Relaxed structures: Fe3Al2Si

Films of Fe3Al2Si with (10-10) faces were cut to different thicknesses. Each has the bulk's composition, and bare surfaces. Indices refer to the conventional cell of the ordered crystal (P63/mmc). The in-plane lattice was held at the bulk's, and all atoms relaxed.

The (10-10) surface of Fe3Al2Si (P63/mmc), 4.1 Å film, spin-polarized, relaxed in r2SCAN:
12
Lattice="4.8077 0 0 0 7.421 0 0 0 15.8544" pbc="T T F"
Fe 2.404 5.566 6.581
Al 0 4.201 6.66
Al 0 6.931 6.66
Fe 1.168 1.855 7.145
Fe 3.64 1.855 7.145
Si 2.404 0 7.927
Si 2.404 3.71 7.927
Fe 1.168 5.566 8.71
Fe 3.64 5.566 8.71
Al 0 0.49 9.195
Al 0 3.22 9.195
Fe 2.404 1.855 9.273

The (10-10) surface of Fe3Al2Si (P63/mmc), 4.1 Å film, spin-polarized, relaxed in PBEsol:
12
Lattice="4.7816 0 0 0 7.2691 0 0 0 15.8544" pbc="T T F"
Fe 2.391 5.452 6.537
Al 0 4.102 6.643
Al 0 6.802 6.643
Fe 1.145 1.817 7.223
Fe 3.637 1.817 7.223
Si 2.391 0 7.927
Si 2.391 3.635 7.927
Fe 1.145 5.452 8.631
Fe 3.637 5.452 8.631
Al 0 0.467 9.212
Al 0 3.167 9.212
Fe 2.391 1.817 9.318

The (10-10) surface of Fe3Al2Si (P63/mmc), 8.3 Å film, spin-polarized, relaxed in r2SCAN:
24
Lattice="4.8077 0 0 0 7.421 0 0 0 19.9953" pbc="T T F"
Fe 2.404 5.566 6.493
Al 0 4.202 6.685
Al 0 6.929 6.685
Fe 1.138 1.855 7.178
Fe 3.67 1.855 7.178
Si 2.404 0.012 7.826
Si 2.404 3.699 7.826
Fe 1.204 5.566 8.664
Fe 3.604 5.566 8.664
Al 0 0.475 9.338
Fe 2.404 1.855 9.27
Al 0 3.235 9.338
Al 2.404 4.186 10.657
Fe 0 5.566 10.725
Al 2.404 6.946 10.657
Fe 1.2 1.855 11.331
Fe 3.608 1.855 11.331
Si 0 3.722 12.169
Si 0 7.409 12.169
Fe 1.266 5.566 12.818
Fe 3.541 5.566 12.818
Al 2.404 0.492 13.311
Al 2.404 3.219 13.311
Fe 0 1.855 13.502

The (10-10) surface of Fe3Al2Si (P63/mmc), 8.3 Å film, spin-polarized, relaxed in PBEsol:
24
Lattice="4.7816 0 0 0 7.2691 0 0 0 19.9953" pbc="T T F"
Fe 2.391 5.452 6.506
Al 0 4.107 6.706
Al 0 6.796 6.706
Fe 1.103 1.817 7.298
Fe 3.679 1.817 7.298
Si 2.391 0.009 7.828
Si 2.391 3.625 7.828
Fe 1.177 5.452 8.665
Fe 3.605 5.452 8.665
Fe 2.391 1.817 9.342
Al 0 0.477 9.354
Al 0 3.158 9.354
Al 2.391 4.112 10.641
Al 2.391 6.792 10.641
Fe 0 5.452 10.653
Fe 1.214 1.817 11.33
Fe 3.568 1.817 11.33
Si 0 3.644 12.167
Si 0 7.26 12.167
Fe 1.288 5.452 12.697
Fe 3.494 5.452 12.697
Al 2.391 0.473 13.289
Al 2.391 3.162 13.289
Fe 0 1.817 13.49

The (10-10) surface of Fe3Al2Si (P63/mmc), 12.4 Å film, spin-polarized, relaxed in r2SCAN:
36
Lattice="4.8077 0 0 0 7.421 0 0 0 24.1361" pbc="T T F"
Fe 2.404 5.566 6.483
Al 0 4.207 6.656
Al 0 6.925 6.656
Fe 1.14 1.855 7.177
Fe 3.668 1.855 7.177
Si 2.404 0.009 7.803
Si 2.404 3.701 7.803
Fe 1.201 5.566 8.647
Fe 3.607 5.566 8.647
Al 0 0.478 9.301
Fe 2.404 1.855 9.265
Al 0 3.233 9.301
Al 2.404 4.197 10.665
Fe 0 5.566 10.673
Al 2.404 6.934 10.665
Fe 1.22 1.855 11.34
Fe 3.587 1.855 11.34
Si 0 0 12.068
Si 0 3.71 12.068
Fe 1.22 5.566 12.796
Fe 3.587 5.566 12.796
Al 2.404 0.487 13.471
Fe 0 1.855 13.463
Al 2.404 3.224 13.471
Al 0 4.188 14.835
Al 0 6.943 14.835
Fe 2.404 5.566 14.871
Fe 1.201 1.855 15.489
Fe 3.607 1.855 15.489
Si 2.404 3.72 16.333
Si 2.404 7.412 16.333
Fe 1.14 5.566 16.959
Fe 3.668 5.566 16.959
Al 0 0.496 17.48
Al 0 3.214 17.48
Fe 2.404 1.855 17.653

The (10-10) surface of Fe3Al2Si (P63/mmc), 12.4 Å film, spin-polarized, relaxed in PBEsol:
36
Lattice="4.7816 0 0 0 7.2691 0 0 0 24.1361" pbc="T T F"
Fe 2.391 5.452 6.512
Al 0 4.107 6.713
Al 0 6.797 6.713
Fe 1.105 1.817 7.301
Fe 3.677 1.817 7.301
Si 2.391 0.011 7.834
Si 2.391 3.623 7.834
Fe 1.181 5.452 8.662
Fe 3.6 5.452 8.662
Fe 2.391 1.817 9.336
Al 0 0.476 9.358
Al 0 3.159 9.358
Fe 0 5.452 10.63
Al 2.391 4.119 10.693
Al 2.391 6.785 10.693
Fe 1.24 1.817 11.347
Fe 3.541 1.817 11.347
Si 0 0 12.068
Si 0 3.635 12.068
Fe 1.24 5.452 12.789
Fe 3.541 5.452 12.789
Al 2.391 0.484 13.443
Al 2.391 3.15 13.443
Fe 0 1.817 13.506
Al 0 4.11 14.778
Fe 2.391 5.452 14.8
Al 0 6.793 14.778
Fe 1.181 1.817 15.474
Fe 3.6 1.817 15.474
Si 2.391 3.646 16.302
Si 2.391 7.258 16.302
Fe 1.105 5.452 16.835
Fe 3.677 5.452 16.835
Al 0 0.472 17.423
Al 0 3.162 17.423
Fe 2.391 1.817 17.624
